Relaxed structures: HfZr3Sb2P2

Biaxial strain was applied to HfZr3Sb2P2 in the (10-10) plane. Positive strain is tensile. The atoms and the rest of the lattice relaxed, so that the only stress is the imposed one.

HfZr3Sb2P2 (P3m1), relaxed in HSE06:
{"group": "P3m1", "cell": {"a": 3.81, "c": 13.242}, "sites": [["Hf", "1a", 0, 0, 0.0006], ["P", "1c", "2/3", "1/3", 0.3971], ["P", "1c", "2/3", "1/3", 0.8998], ["Sb", "1a", 0, 0, 0.6481], ["Sb", "1b", "1/3", "2/3", 0.1463], ["Zr", "1a", 0, 0, 0.2941], ["Zr", "1b", "1/3", "2/3", 0.5001], ["Zr", "1b", "1/3", "2/3", 0.7957]]}

HfZr3Sb2P2 (P3m1), -0.5% biaxial strain in the (10-10) plane, relaxed in r2SCAN:
{"group": "Cm", "cell": {"a": 6.675, "b": 3.817, "c": 13.187, "beta": 90.0}, "sites": [["Hf", "2a", 0.4993, 0.5, 0.0006], ["P", "2a", 0.1667, 0.5, 0.3969], ["P", "2a", 0.1667, 0.5, 0.9007], ["Sb", "2a", 0.0018, 0, 0.6484], ["Sb", "2a", 0.3315, 0, 0.1454], ["Zr", "2a", 0.3341, 0, 0.5002], ["Zr", "2a", 0.3341, 0, 0.7961], ["Zr", "2a", 0.4993, 0.5, 0.2935]]}

HfZr3Sb2P2 (P3m1), -0.5% biaxial strain in the (10-10) plane, relaxed in PBEsol:
{"group": "Cm", "cell": {"a": 6.586, "b": 3.766, "c": 13.13, "beta": 90.0}, "sites": [["Hf", "2a", 0.4991, 0.5, 0.0004], ["P", "2a", 0.1667, 0.5, 0.397], ["P", "2a", 0.1667, 0.5, 0.9002], ["Sb", "2a", 0.0021, 0, 0.6483], ["Sb", "2a", 0.3312, 0, 0.1458], ["Zr", "2a", 0.3342, 0, 0.5], ["Zr", "2a", 0.3342, 0, 0.7962], ["Zr", "2a", 0.4991, 0.5, 0.2939]]}

HfZr3Sb2P2 (P3m1), -0.5% biaxial strain in the (10-10) plane, relaxed in HSE06:
{"group": "Cm", "cell": {"a": 6.63, "b": 3.791, "c": 13.176, "beta": 90.0}, "sites": [["Hf", "2a", 0.4991, 0.5, 0.0006], ["P", "2a", 0.1667, 0.5, 0.3971], ["P", "2a", 0.1667, 0.5, 0.8998], ["Sb", "2a", 0.0019, 0, 0.6481], ["Sb", "2a", 0.3314, 0, 0.1463], ["Zr", "2a", 0.3342, 0, 0.5001], ["Zr", "2a", 0.3342, 0, 0.7957], ["Zr", "2a", 0.4992, 0.5, 0.2941]]}

HfZr3Sb2P2 (P3m1), -1% biaxial strain in the (10-10) plane, relaxed in r2SCAN:
{"group": "Cm", "cell": {"a": 6.705, "b": 3.798, "c": 13.121, "beta": 90.0}, "sites": [["Hf", "2a", 0.4986, 0.5, 0.0007], ["P", "2a", 0.1667, 0.5, 0.3969], ["P", "2a", 0.1667, 0.5, 0.9007], ["Sb", "2a", 0.0037, 0, 0.6484], ["Sb", "2a", 0.3297, 0, 0.1455], ["Zr", "2a", 0.3348, 0, 0.796], ["Zr", "2a", 0.3348, 0, 0.5003], ["Zr", "2a", 0.4986, 0.5, 0.2934]]}

HfZr3Sb2P2 (P3m1), -1% biaxial strain in the (10-10) plane, relaxed in PBEsol:
{"group": "Cm", "cell": {"a": 6.618, "b": 3.747, "c": 13.064, "beta": 90.0}, "sites": [["Hf", "2a", 0.4983, 0.5, 0.0004], ["P", "2a", 0.1667, 0.5, 0.397], ["P", "2a", 0.1667, 0.5, 0.9002], ["Sb", "2a", 0.0042, 0, 0.6482], ["Sb", "2a", 0.3292, 0, 0.1459], ["Zr", "2a", 0.335, 0, 0.5001], ["Zr", "2a", 0.335, 0, 0.7961], ["Zr", "2a", 0.4983, 0.5, 0.2938]]}

HfZr3Sb2P2 (P3m1), -1% biaxial strain in the (10-10) plane, relaxed in HSE06:
{"group": "Cm", "cell": {"a": 6.661, "b": 3.772, "c": 13.109, "beta": 90.0}, "sites": [["Hf", "2a", 0.4983, 0.5, 0.0007], ["P", "2a", 0.1667, 0.5, 0.3971], ["P", "2a", 0.1667, 0.5, 0.8997], ["Sb", "2a", 0.0038, 0, 0.6481], ["Sb", "2a", 0.3295, 0, 0.1463], ["Zr", "2a", 0.335, 0, 0.5002], ["Zr", "2a", 0.335, 0, 0.7956], ["Zr", "2a", 0.4984, 0.5, 0.294]]}

HfZr3Sb2P2 (P3m1), -1.5% biaxial strain in the (10-10) plane, relaxed in r2SCAN:
{"group": "Cm", "cell": {"a": 6.736, "b": 3.779, "c": 13.054, "beta": 90.0}, "sites": [["Hf", "2a", 0.4979, 0.5, 0.0007], ["P", "2a", 0.1667, 0.5, 0.3969], ["P", "2a", 0.1667, 0.5, 0.9007], ["Sb", "2a", 0.0055, 0, 0.6483], ["Sb", "2a", 0.3278, 0, 0.1455], ["Zr", "2a", 0.3354, 0, 0.796], ["Zr", "2a", 0.3355, 0, 0.5004], ["Zr", "2a", 0.4979, 0.5, 0.2934]]}

HfZr3Sb2P2 (P3m1), -1.5% biaxial strain in the (10-10) plane, relaxed in PBEsol:
{"group": "Cm", "cell": {"a": 6.651, "b": 3.728, "c": 12.998, "beta": 90.0}, "sites": [["Hf", "2a", 0.4975, 0.5, 0.0005], ["P", "2a", 0.1667, 0.5, 0.397], ["P", "2a", 0.1667, 0.5, 0.9002], ["Sb", "2a", 0.0063, 0, 0.6482], ["Sb", "2a", 0.327, 0, 0.1459], ["Zr", "2a", 0.3358, 0, 0.5002], ["Zr", "2a", 0.3358, 0, 0.7961], ["Zr", "2a", 0.4975, 0.5, 0.2938]]}

HfZr3Sb2P2 (P3m1), -1.5% biaxial strain in the (10-10) plane, relaxed in HSE06:
{"group": "Cm", "cell": {"a": 6.692, "b": 3.753, "c": 13.043, "beta": 90.01}, "sites": [["Hf", "2a", 0.4976, 0.5, 0.0008], ["P", "2a", 0.1667, 0.5, 0.3971], ["P", "2a", 0.1667, 0.5, 0.8997], ["Sb", "2a", 0.0057, 0, 0.6481], ["Sb", "2a", 0.3276, 0, 0.1463], ["Zr", "2a", 0.3357, 0, 0.5003], ["Zr", "2a", 0.3358, 0, 0.7955], ["Zr", "2a", 0.4976, 0.5, 0.294]]}

HfZr3Sb2P2 (P3m1), -1.5% biaxial strain in the (10-10) plane, other dimensions held, relaxed in r2SCAN:
{"group": "Cm", "cell": {"a": 6.645, "b": 3.779, "c": 13.054, "beta": 90.0}, "sites": [["Hf", "2a", 0.4988, 0.5, 0.9992], ["P", "2a", 0.1667, 0.5, 0.0994], ["P", "2a", 0.1667, 0.5, 0.6031], ["Sb", "2a", 0.003, 0, 0.3517], ["Sb", "2a", 0.3303, 0, 0.8545], ["Zr", "2a", 0.3345, 0, 0.2041], ["Zr", "2a", 0.3345, 0, 0.4995], ["Zr", "2a", 0.4988, 0.5, 0.7067]]}

HfZr3Sb2P2 (P3m1), -1.5% biaxial strain in the (10-10) plane, other dimensions held, relaxed in PBEsol:
{"group": "Cm", "cell": {"a": 6.555, "b": 3.728, "c": 12.998, "beta": 90.0}, "sites": [["Hf", "2a", 0.4986, 0.5, 0.9994], ["P", "2a", 0.1667, 0.5, 0.0999], ["P", "2a", 0.1667, 0.5, 0.603], ["Sb", "2a", 0.0033, 0, 0.3518], ["Sb", "2a", 0.33, 0, 0.8541], ["Zr", "2a", 0.3347, 0, 0.4997], ["Zr", "2a", 0.3347, 0, 0.2041], ["Zr", "2a", 0.4987, 0.5, 0.7064]]}

HfZr3Sb2P2 (P3m1), -1.5% biaxial strain in the (10-10) plane, other dimensions held, relaxed in HSE06:
{"group": "Cm", "cell": {"a": 6.599, "b": 3.753, "c": 13.043, "beta": 90.0}, "sites": [["Hf", "2a", 0.4986, 0.5, 0.9992], ["P", "2a", 0.1667, 0.5, 0.6028], ["P", "2a", 0.1667, 0.5, 0.1003], ["Sb", "2a", 0.0031, 0, 0.3519], ["Sb", "2a", 0.3302, 0, 0.8537], ["Zr", "2a", 0.3347, 0, 0.4996], ["Zr", "2a", 0.3347, 0, 0.2046], ["Zr", "2a", 0.4987, 0.5, 0.7061]]}
